Relaxed structures: Fe6PtPdNi2

Films of Fe6PtPdNi2 with (110) faces were cut to different thicknesses. Each has the bulk's composition, and bare surfaces. Indices refer to the conventional cell of the ordered crystal (P4mm). The in-plane lattice was held at the bulk's, and all atoms relaxed.

Fe6PtPdNi2 (P4mm), spin-polarized, relaxed in r2SCAN:
{"group": "P4mm", "cell": {"a": 2.685, "c": 17.322}, "sites": [["Fe", "1a", 0, 0, 0.0874], ["Fe", "1a", 0, 0, 0.3041], ["Fe", "1a", 0, 0, 0.4947], ["Fe", "1a", 0, 0, 0.7128], ["Fe", "1a", 0, 0, 0.9002], ["Fe", "1b", 0.5, 0.5, 0.9931], ["Ni", "1b", 0.5, 0.5, 0.3998], ["Ni", "1b", 0.5, 0.5, 0.8106], ["Pd", "1b", 0.5, 0.5, 0.194], ["Pt", "1b", 0.5, 0.5, 0.6035]]}

The (110) surface of Fe6PtPdNi2 (P4mm), 3.7 Å film, spin-polarized, relaxed in r2SCAN:
20
Lattice="17.3257 0 0 0 3.796 0 0 0 14.8733" pbc="T T F"
Fe 8.748 1.898 6.29
Fe 0.154 0 6.446
Pt 7.098 0 6.468
Pd 13.839 0 6.503
Fe 1.808 1.898 6.493
Ni 10.153 0 6.633
Fe 5.147 1.898 6.603
Fe 11.833 1.898 6.574
Fe 15.826 1.898 6.62
Ni 3.36 0 6.655
Ni 3.36 1.898 8.219
Ni 10.153 1.898 8.24
Fe 5.147 0 8.27
Fe 11.833 0 8.299
Fe 15.826 0 8.253
Fe 1.808 0 8.38
Fe 0.154 1.898 8.428
Pt 7.098 1.898 8.405
Pd 13.839 1.898 8.37
Fe 8.748 0 8.583

The (110) surface of Fe6PtPdNi2 (P4mm), 3.7 Å film, spin-polarized, relaxed in PBEsol:
20
Lattice="17.0771 0 0 0 3.7469 0 0 0 14.8733" pbc="T T F"
Fe 0.157 0 6.446
Pt 6.707 0 6.487
Pd 13.846 0 6.483
Fe 1.635 1.873 6.503
Ni 3.179 0 6.625
Fe 4.865 1.873 6.588
Fe 8.564 1.873 6.596
Fe 11.926 1.873 6.623
Fe 15.723 1.873 6.595
Ni 10.245 0 6.653
Ni 3.179 1.873 8.248
Ni 10.245 1.873 8.22
Fe 4.865 0 8.286
Fe 8.564 0 8.277
Fe 11.926 0 8.251
Fe 15.723 0 8.278
Fe 1.635 0 8.37
Fe 0.157 1.873 8.428
Pt 6.707 1.873 8.386
Pd 13.846 1.873 8.391

The (110) surface of Fe6PtPdNi2 (P4mm), 5.6 Å film, spin-polarized, relaxed in r2SCAN:
30
Lattice="17.3257 0 0 0 3.796 0 0 0 16.7467" pbc="T T F"
Fe 0.166 0 6.381
Pt 6.857 0 6.446
Pd 13.95 0 6.432
Fe 1.838 1.898 6.397
Fe 4.918 1.898 6.537
Fe 8.781 1.898 6.46
Fe 11.914 1.898 6.582
Fe 15.894 1.898 6.618
Ni 3.312 0 6.659
Ni 10.356 0 6.71
Fe 1.691 0 8.373
Fe 5.02 0 8.373
Fe 8.651 0 8.373
Fe 12.115 0 8.373
Fe 15.826 0 8.373
Fe 0.223 1.898 8.373
Ni 3.253 1.898 8.373
Pt 6.874 1.898 8.373
Ni 10.339 1.898 8.373
Pd 13.931 1.898 8.373
Ni 10.356 0 10.037
Ni 3.312 0 10.087
Fe 15.894 1.898 10.129
Fe 4.918 1.898 10.21
Fe 11.914 1.898 10.165
Pt 6.857 0 10.301
Pd 13.95 0 10.314
Fe 1.838 1.898 10.35
Fe 8.781 1.898 10.287
Fe 0.166 0 10.366

The (110) surface of Fe6PtPdNi2 (P4mm), 5.6 Å film, spin-polarized, relaxed in PBEsol:
30
Lattice="17.0771 0 0 0 3.7469 0 0 0 16.7467" pbc="T T F"
Fe 0.155 0 6.394
Pd 13.831 0 6.441
Fe 1.707 1.873 6.415
Pt 6.718 0 6.467
Fe 4.798 1.873 6.588
Fe 8.623 1.873 6.601
Fe 11.872 1.873 6.643
Fe 15.711 1.873 6.598
Ni 3.208 0 6.673
Ni 10.257 0 6.742
Fe 1.589 0 8.373
Fe 4.889 0 8.373
Fe 8.537 0 8.373
Fe 11.983 0 8.373
Fe 15.67 0 8.373
Fe 0.206 1.873 8.373
Ni 3.135 1.873 8.373
Pt 6.703 1.873 8.373
Ni 10.258 1.873 8.373
Pd 13.809 1.873 8.373
Ni 10.257 0 10.005
Ni 3.208 0 10.074
Fe 8.623 1.873 10.145
Fe 11.872 1.873 10.104
Fe 15.711 1.873 10.149
Fe 4.798 1.873 10.159
Pt 6.718 0 10.279
Pd 13.831 0 10.305
Fe 1.707 1.873 10.332
Fe 0.155 0 10.353

The (110) surface of Fe6PtPdNi2 (P4mm), 7.5 Å film, spin-polarized, relaxed in r2SCAN:
40
Lattice="17.3257 0 0 0 3.796 0 0 0 18.62" pbc="T T F"
Fe 0.177 0 6.286
Pd 13.976 0 6.4
Fe 1.807 1.898 6.364
Fe 15.922 1.898 6.371
Pt 6.772 0 6.456
Fe 4.834 1.898 6.526
Fe 8.843 1.898 6.58
Ni 3.273 0 6.668
Fe 11.99 1.898 6.697
Ni 10.417 0 6.796
Fe 15.9 0 8.246
Fe 1.622 0 8.325
Fe 0.107 1.898 8.288
Pt 6.808 1.898 8.319
Pd 14.132 1.898 8.313
Fe 4.929 0 8.42
Fe 8.656 0 8.379
Fe 12.191 0 8.434
Ni 3.177 1.898 8.403
Ni 10.398 1.898 8.467
Ni 3.177 0 10.217
Ni 10.398 0 10.153
Fe 4.929 1.898 10.2
Fe 8.656 1.898 10.241
Fe 12.191 1.898 10.186
Fe 0.107 0 10.332
Pt 6.808 0 10.301
Pd 14.132 0 10.307
Fe 1.622 1.898 10.295
Fe 15.9 1.898 10.374
Ni 10.417 1.898 11.824
Fe 11.99 0 11.923
Fe 8.843 0 12.04
Ni 3.273 1.898 11.952
Fe 4.834 0 12.094
Fe 15.922 0 12.249
Pt 6.772 1.898 12.164
Pd 13.976 1.898 12.22
Fe 1.807 0 12.256
Fe 0.177 1.898 12.334

The (110) surface of Fe6PtPdNi2 (P4mm), 7.5 Å film, spin-polarized, relaxed in PBEsol:
40
Lattice="17.0771 0 0 0 3.7469 0 0 0 18.62" pbc="T T F"
Fe 0.159 0 6.328
Pd 13.801 0 6.415
Fe 1.709 1.873 6.421
Fe 15.713 1.873 6.448
Pt 6.7 0 6.487
Fe 4.774 1.873 6.623
Ni 3.193 0 6.694
Fe 8.687 1.873 6.672
Fe 11.872 1.873 6.71
Ni 10.3 0 6.809
Fe 1.549 0 8.331
Fe 15.687 0 8.277
Fe 0.105 1.873 8.312
Pt 6.703 1.873 8.345
Pd 13.912 1.873 8.326
Fe 4.84 0 8.404
Fe 8.562 0 8.395
Fe 12.028 0 8.422
Ni 3.107 1.873 8.427
Ni 10.292 1.873 8.48
Ni 10.292 0 10.14
Ni 3.107 0 10.193
Fe 4.84 1.873 10.216
Fe 8.562 1.873 10.225
Fe 12.028 1.873 10.198
Fe 0.105 0 10.308
Pt 6.703 0 10.275
Pd 13.912 0 10.294
Fe 1.549 1.873 10.289
Fe 15.687 1.873 10.343
Ni 10.3 1.873 11.811
Fe 8.687 0 11.948
Fe 11.872 0 11.909
Ni 3.193 1.873 11.926
Fe 4.774 0 11.997
Pt 6.7 1.873 12.133
Fe 1.709 0 12.199
Fe 15.713 0 12.172
Pd 13.801 1.873 12.205
Fe 0.159 1.873 12.292
